Relaxed structures: Ca2GeO4

One point defect at a time was put into Ca2GeO4: O vacancy (site 4 of 4); Ge-on-Ca antisite (site 2 of 2). The perfect cell has 28 atoms. Its lattice was held, and the atoms relaxed.

A neutral O vacancy (site 4 of 4) in Ca2GeO4 (P21/c), 28-atom cell, relaxed in PBEsol:
27
Lattice="5.8344 0 0.0705 0 8.2705 0 1.5312 0 8.2172" pbc="T T T"
Ge 1.258 6.713 0.237
O 0.156 2.659 0.297
O 2.642 5.596 0.271
O 4.109 0.482 0.966
Ca 1.895 1.343 1.12
Ca 4.392 4.352 1.213
O 1.032 7.396 1.828
O 2.652 3.376 2.294
Ca 5.101 8.199 3.093
Ca 1.625 5.469 3.218
O 5.359 4.503 3.351
O 1.162 1.395 3.57
Ge 2.517 2.547 3.823
O 3.509 6.658 3.868
O 3.844 1.506 4.349
Ge 4.711 5.548 4.722
O 6.155 6.776 4.813
Ca 5.65 2.673 5.114
O 1.985 3.684 5.07
Ca 2.235 8.127 5.185
O 6.428 0.87 6.466
Ca 2.98 4.023 7.145
Ca 5.507 7.093 7.178
O 3.269 7.978 7.318
O 4.852 2.817 7.656
Ge 6.176 1.677 7.997
O 7.252 5.734 7.975

A neutral Ge-on-Ca antisite (site 2 of 2) in Ca2GeO4 (P21/c), 28-atom cell, relaxed in PBEsol:
28
Lattice="5.8344 0 0.0705 0 8.2705 0 1.5312 0 8.2172" pbc="T T T"
O 0.03 2.836 0.127
Ge 1.214 6.724 0.263
O 2.573 5.575 0.525
Ge 2.155 1.628 1.025
Ca 4.422 4.39 1.128
O 4.015 0.701 1.218
O 0.743 7.165 1.865
O 2.688 3.186 2.246
Ca 1.736 5.444 3.019
Ca 5.216 0.149 3.123
O 5.395 4.446 3.215
O 3.539 6.666 3.848
O 1.115 1.404 3.862
Ge 2.489 2.51 3.877
Ge 4.882 5.656 4.382
O 3.844 1.56 4.479
O 6.218 6.8 4.699
O 1.985 3.817 4.943
Ca 2.249 8.098 5.24
Ca 5.63 2.774 5.272
O 4.719 4.852 5.931
O 6.399 0.71 6.62
Ca 2.935 4.103 7.056
Ca 5.446 6.849 7.057
O 3.347 7.786 7.222
O 4.678 2.615 7.83
O 7.254 5.732 7.879
Ge 6.206 1.612 8.077
